Relaxed structures: Ge5C7

Biaxial strain was applied to Ge5C7 in the (010) plane. Positive strain is tensile. The atoms and the rest of the lattice relaxed, so that the only stress is the imposed one.

Ge5C7 (Cm), -0.75% biaxial strain in the (010) plane, relaxed in r2SCAN:
{"group": "Cm", "cell": {"a": 13.366, "b": 2.866, "c": 7.754, "beta": 100.36}, "sites": [["C", "2a", 0.1533, 0.5, 0.2965], ["C", "2a", 0.2106, 0, 0.2891], ["C", "2a", 0.3068, 0, 0.2622], ["C", "2a", 0.4036, 0, 0.6858], ["C", "2a", 0.4295, 0.5, 0.6258], ["C", "2a", 0.4514, 0.5, 0.0492], ["C", "2a", 0.4911, 0.5, 0.4854], ["Ge", "2a", 0.0554, 0.5, 0.0578], ["Ge", "2a", 0.0857, 0.5, 0.5052], ["Ge", "2a", 0.1722, 0.5, 0.8292], ["Ge", "2a", 0.3459, 0, 0.8989], ["Ge", "2a", 0.3944, 0.5, 0.2649]]}

Ge5C7 (Cm), -0.75% biaxial strain in the (010) plane, relaxed in PBEsol:
{"group": "Cm", "cell": {"a": 13.427, "b": 2.841, "c": 7.747, "beta": 100.65}, "sites": [["C", "2a", 0.1532, 0.5, 0.2963], ["C", "2a", 0.2089, 0, 0.288], ["C", "2a", 0.3048, 0, 0.2591], ["C", "2a", 0.4063, 0, 0.688], ["C", "2a", 0.4308, 0.5, 0.6278], ["C", "2a", 0.4497, 0.5, 0.0485], ["C", "2a", 0.4902, 0.5, 0.4852], ["Ge", "2a", 0.0555, 0.5, 0.0567], ["Ge", "2a", 0.0864, 0.5, 0.5048], ["Ge", "2a", 0.1717, 0.5, 0.8293], ["Ge", "2a", 0.348, 0, 0.9013], ["Ge", "2a", 0.3943, 0.5, 0.2649]]}

Ge5C7 (Cm), -1.5% biaxial strain in the (010) plane, relaxed in r2SCAN:
{"group": "Cm", "cell": {"a": 13.265, "b": 2.875, "c": 7.696, "beta": 100.36}, "sites": [["C", "2a", 0.1537, 0.5, 0.2972], ["C", "2a", 0.2112, 0, 0.2893], ["C", "2a", 0.3077, 0, 0.2607], ["C", "2a", 0.4013, 0, 0.6845], ["C", "2a", 0.4283, 0.5, 0.6255], ["C", "2a", 0.4523, 0.5, 0.0479], ["C", "2a", 0.4918, 0.5, 0.4869], ["Ge", "2a", 0.0556, 0.5, 0.0571], ["Ge", "2a", 0.0863, 0.5, 0.5074], ["Ge", "2a", 0.1732, 0.5, 0.8307], ["Ge", "2a", 0.3434, 0, 0.8985], ["Ge", "2a", 0.3954, 0.5, 0.2643]]}

Ge5C7 (Cm), -1.5% biaxial strain in the (010) plane, relaxed in PBEsol:
{"group": "Cm", "cell": {"a": 13.326, "b": 2.854, "c": 7.689, "beta": 100.65}, "sites": [["C", "2a", 0.1537, 0.5, 0.297], ["C", "2a", 0.2096, 0, 0.2882], ["C", "2a", 0.3059, 0, 0.2579], ["C", "2a", 0.4038, 0, 0.6865], ["C", "2a", 0.4293, 0.5, 0.6275], ["C", "2a", 0.4506, 0.5, 0.047], ["C", "2a", 0.491, 0.5, 0.4869], ["Ge", "2a", 0.0557, 0.5, 0.056], ["Ge", "2a", 0.0868, 0.5, 0.5069], ["Ge", "2a", 0.173, 0.5, 0.8309], ["Ge", "2a", 0.3455, 0, 0.9009], ["Ge", "2a", 0.3952, 0.5, 0.2643]]}

Ge5C7 (Cm), -2.25% biaxial strain in the (010) plane, relaxed in r2SCAN:
{"group": "Cm", "cell": {"a": 13.164, "b": 2.879, "c": 7.637, "beta": 100.36}, "sites": [["C", "2a", 0.1539, 0.5, 0.2977], ["C", "2a", 0.2114, 0, 0.2894], ["C", "2a", 0.3082, 0, 0.2587], ["C", "2a", 0.3996, 0, 0.6838], ["C", "2a", 0.4272, 0.5, 0.6255], ["C", "2a", 0.4529, 0.5, 0.0468], ["C", "2a", 0.4923, 0.5, 0.488], ["Ge", "2a", 0.0559, 0.5, 0.0565], ["Ge", "2a", 0.0869, 0.5, 0.5091], ["Ge", "2a", 0.1735, 0.5, 0.8315], ["Ge", "2a", 0.3421, 0, 0.8991], ["Ge", "2a", 0.3961, 0.5, 0.264]]}

Ge5C7 (Cm), -2.25% biaxial strain in the (010) plane, relaxed in PBEsol:
{"group": "Cm", "cell": {"a": 13.224, "b": 2.863, "c": 7.63, "beta": 100.65}, "sites": [["C", "2a", 0.1541, 0.5, 0.2978], ["C", "2a", 0.2101, 0, 0.2883], ["C", "2a", 0.3067, 0, 0.256], ["C", "2a", 0.4016, 0, 0.6852], ["C", "2a", 0.428, 0.5, 0.6272], ["C", "2a", 0.4515, 0.5, 0.0457], ["C", "2a", 0.4917, 0.5, 0.4884], ["Ge", "2a", 0.0559, 0.5, 0.0555], ["Ge", "2a", 0.0871, 0.5, 0.5088], ["Ge", "2a", 0.1739, 0.5, 0.8321], ["Ge", "2a", 0.3435, 0, 0.901], ["Ge", "2a", 0.3959, 0.5, 0.2639]]}

Ge5C7 (Cm), -2.25% biaxial strain in the (010) plane, other dimensions held, relaxed in r2SCAN:
{"group": "Cm", "cell": {"a": 13.164, "b": 2.853, "c": 7.637, "beta": 100.36}, "sites": [["C", "2a", 0.154, 0.5, 0.2979], ["C", "2a", 0.2113, 0, 0.2892], ["C", "2a", 0.3078, 0, 0.2577], ["C", "2a", 0.3994, 0, 0.6839], ["C", "2a", 0.427, 0.5, 0.6256], ["C", "2a", 0.4527, 0.5, 0.0465], ["C", "2a", 0.492, 0.5, 0.488], ["Ge", "2a", 0.0562, 0.5, 0.0564], ["Ge", "2a", 0.0873, 0.5, 0.5096], ["Ge", "2a", 0.1735, 0.5, 0.8317], ["Ge", "2a", 0.3423, 0, 0.8995], ["Ge", "2a", 0.3965, 0.5, 0.2641]]}

Ge5C7 (Cm), -2.25% biaxial strain in the (010) plane, other dimensions held, relaxed in PBEsol:
{"group": "Cm", "cell": {"a": 13.224, "b": 2.83, "c": 7.63, "beta": 100.65}, "sites": [["C", "2a", 0.1541, 0.5, 0.2979], ["C", "2a", 0.2098, 0, 0.2881], ["C", "2a", 0.3061, 0, 0.2544], ["C", "2a", 0.4015, 0, 0.6856], ["C", "2a", 0.4279, 0.5, 0.6274], ["C", "2a", 0.4511, 0.5, 0.0455], ["C", "2a", 0.4913, 0.5, 0.4882], ["Ge", "2a", 0.0563, 0.5, 0.0553], ["Ge", "2a", 0.088, 0.5, 0.5096], ["Ge", "2a", 0.1735, 0.5, 0.8321], ["Ge", "2a", 0.3438, 0, 0.9016], ["Ge", "2a", 0.3966, 0.5, 0.2641]]}
